Relaxed structures: NiWO4

The amount of Sb in NiWO4 was varied, by putting it in place of one W atom in cells of 48 and 24 atoms. In each cell the atoms and the lattice relaxed.

Sb substituting for W in NiWO4 (P2/c), 12.5% Sb, spin-polarized, not the ground state, relaxed in PBEsol:
{"group": "C2", "cell": {"a": 13.342, "b": 11.207, "c": 9.039, "beta": 132.58}, "sites": [["Ni", "4c", 0.0003, 0.7983, 0.7511], ["Ni", "4c", 0.0011, 0.3009, 0.2494], ["Ni", "4c", 0.2496, 0.9518, 0.5002], ["Ni", "4c", 0.2499, 0.9519, 0.9995], ["O", "4c", 0.0781, 0.4353, 0.7097], ["O", "4c", 0.0787, 0.9346, 0.7097], ["O", "4c", 0.0798, 0.9354, 0.2116], ["O", "4c", 0.0871, 0.1819, 0.7013], ["O", "4c", 0.0876, 0.4256, 0.2221], ["O", "4c", 0.0891, 0.1796, 0.2012], ["O", "4c", 0.0899, 0.6806, 0.7017], ["O", "4c", 0.0913, 0.6799, 0.2036], ["O", "4c", 0.1584, 0.0704, 0.5456], ["O", "4c", 0.1603, 0.0702, 0.0485], ["O", "4c", 0.1614, 0.5697, 0.5501], ["O", "4c", 0.1692, 0.8141, 0.5373], ["O", "4c", 0.1693, 0.5706, 0.055], ["O", "4c", 0.1708, 0.3155, 0.0386], ["O", "4c", 0.1713, 0.8169, 0.0397], ["O", "4c", 0.1724, 0.3146, 0.5415], ["Sb", "2a", 0, 0.5389, 0], ["W", "2a", 0, 0.0361, 0], ["W", "2b", 0, 0.0352, 0.5], ["W", "2b", 0, 0.5367, 0.5], ["W", "4c", 0.2481, 0.2137, 0.7522], ["W", "4c", 0.2493, 0.2151, 0.2497]]}

Sb substituting for W in NiWO4 (P2/c), 12.5% Sb, spin-polarized, not the ground state, relaxed in r2SCAN+rVV10:
{"group": "C2", "cell": {"a": 13.375, "b": 11.262, "c": 9.109, "beta": 132.74}, "sites": [["Ni", "4c", 0.0001, 0.7963, 0.2492], ["Ni", "4c", 0.0029, 0.2993, 0.2473], ["Ni", "4c", 0.2484, 0.4532, 0.4957], ["Ni", "4c", 0.2498, 0.4537, 0.0011], ["O", "4c", 0.0777, 0.4353, 0.7073], ["O", "4c", 0.0777, 0.9346, 0.7072], ["O", "4c", 0.0787, 0.9355, 0.2088], ["O", "4c", 0.0837, 0.4305, 0.218], ["O", "4c", 0.0883, 0.1811, 0.702], ["O", "4c", 0.0905, 0.1785, 0.2016], ["O", "4c", 0.0908, 0.6794, 0.702], ["O", "4c", 0.0922, 0.6792, 0.203], ["O", "4c", 0.1571, 0.0712, 0.5455], ["O", "4c", 0.1592, 0.0705, 0.048], ["O", "4c", 0.16, 0.57, 0.5494], ["O", "4c", 0.1681, 0.5709, 0.055], ["O", "4c", 0.1707, 0.8134, 0.5404], ["O", "4c", 0.1719, 0.3151, 0.0433], ["O", "4c", 0.1727, 0.8161, 0.0424], ["O", "4c", 0.1731, 0.3136, 0.5434], ["Sb", "2a", 0, 0.5421, 0], ["W", "2a", 0, 0.0343, 0], ["W", "2b", 0, 0.0338, 0.5], ["W", "2b", 0, 0.5347, 0.5], ["W", "4c", 0.2469, 0.2149, 0.7514], ["W", "4c", 0.2498, 0.7149, 0.7495]]}

Sb substituting for W in NiWO4 (P2/c), 25% Sb, spin-polarized, not the ground state, relaxed in r2SCAN:
24
Lattice="4.5673 0 -4.9374 -4.5461 0 -4.9207 4.5567 5.6294 -0.0083" pbc="T T T"
W 2.335 1.801 -8.653
Ni 4.575 4.754 -8.634
O -1.081 0.694 -7.852
O 3.318 3.425 -7.811
O 1.282 2.185 -7.074
O 5.675 4.966 -6.946
Ni -0.002 0.85 -6.171
Sb 2.292 3.747 -6.165
O 8.022 4.966 -5.401
O -1.253 2.206 -5.274
O 3.301 2.185 -5.257
O 3.543 5.001 -5.313
O 5.822 3.443 -4.62
O -3.449 0.694 -4.462
O 1.092 0.663 -4.466
O 1.266 3.425 -4.52
W 2.248 1.801 -3.678
Ni 4.565 4.737 -3.705
O -1.076 0.663 -2.928
O 3.307 3.443 -2.79
O 1.269 2.206 -2.12
O 5.586 5.001 -2.098
Ni 0.018 0.85 -1.222
W 2.281 3.849 -1.236

Sb substituting for W in NiWO4 (P2/c), 25% Sb, spin-polarized, not the ground state, relaxed in PBEsol:
24
Lattice="4.5099 0 -4.9274 -4.5129 0 -4.933 4.5114 5.588 0.0028" pbc="T T T"
W 2.289 1.792 -8.653
Ni 4.509 4.739 -8.625
O -1.071 0.672 -7.848
O 3.278 3.402 -7.829
O 1.237 2.158 -7.066
O 5.584 4.932 -6.942
Ni -0.008 0.83 -6.178
Sb 2.254 3.737 -6.161
O 7.946 4.932 -5.375
O -1.235 2.18 -5.297
O 3.271 2.158 -5.256
O 3.491 5.005 -5.293
O 5.744 3.411 -4.596
O -3.445 0.672 -4.48
O 1.063 0.651 -4.48
O 1.229 3.402 -4.494
W 2.218 1.792 -3.67
Ni 4.51 4.713 -3.695
O -1.065 0.651 -2.915
O 3.277 3.411 -2.793
O 1.233 2.18 -2.098
O 5.53 5.005 -2.097
Ni 0.006 0.83 -1.218
W 2.255 3.803 -1.231

Sb substituting for W in NiWO4 (P2/c), 25% Sb, spin-polarized, not the ground state, relaxed in r2SCAN+rVV10:
24
Lattice="4.541 0 -4.9202 -4.53 0 -4.913 4.5355 5.6101 -0.0036" pbc="T T T"
W 2.316 1.793 -8.629
Ni 4.545 4.74 -8.608
O -1.082 0.686 -7.83
O 3.299 3.411 -7.791
O 1.262 2.179 -7.052
O 5.641 4.954 -6.927
Ni -0.006 0.848 -6.157
Sb 2.275 3.739 -6.148
O 7.979 4.954 -5.376
O -1.244 2.2 -5.266
O 3.518 4.99 -5.293
O 3.287 2.179 -5.243
O 5.784 3.426 -4.6
O -3.44 0.686 -4.458
O 1.082 0.655 -4.458
O 1.25 3.411 -4.504
W 2.233 1.793 -3.666
Ni 4.54 4.72 -3.691
O -1.074 0.655 -2.917
O 3.295 3.426 -2.782
O 1.253 2.2 -2.109
O 5.561 4.99 -2.089
Ni 0.015 0.848 -1.218
W 2.269 3.836 -1.231
